Relaxed structures: MoReS4

In MoReS4, every S atom was replaced by Se or Te. Each began in the structure of MoReS4, and the atoms and the lattice relaxed within its symmetry.

MoReS4 (P-6m2), unstable to distortion according to a learned potential, relaxed in r2SCAN+rVV10 (VASP):
{"group": "P-6m2", "cell": {"a": 3.205, "c": 12.172}, "sites": [["Mo", "1b", 0, 0, 0.5], ["Re", "1c", "1/3", "2/3", 0], ["S", "2g", 0, 0, 0.1236], ["S", "2h", "1/3", "2/3", 0.3729]]}

MoReSe4 (P-6m2), spin-polarized, unstable to distortion according to a learned potential, relaxed in r2SCAN+rVV10 (VASP) (doubtful):
{"group": "P-6m2", "cell": {"a": 3.338, "c": 12.922}, "sites": [["Mo", "1b", 0, 0, 0.5], ["Re", "1c", "1/3", "2/3", 0], ["Se", "2g", 0, 0, 0.1251], ["Se", "2h", "1/3", "2/3", 0.3723]]}

MoReTe4 (P-6m2), spin-polarized, unstable to distortion according to a learned potential, relaxed in r2SCAN+rVV10 (VASP):
{"group": "P-6m2", "cell": {"a": 3.594, "c": 13.925}, "sites": [["Mo", "1b", 0, 0, 0.5], ["Re", "1c", "1/3", "2/3", 0], ["Te", "2g", 0, 0, 0.123], ["Te", "2h", "1/3", "2/3", 0.3722]]}

MoReSe4 (P-6m2), held on the lattice of MoReS4, relaxed in r2SCAN+rVV10 (VASP):
{"group": "P-6m2", "cell": {"a": 3.205, "c": 12.17}, "sites": [["Mo", "1b", 0, 0, 0.5], ["Re", "1c", "1/3", "2/3", 0], ["Se", "2g", 0, 0, 0.1379], ["Se", "2h", "1/3", "2/3", 0.3622]]}
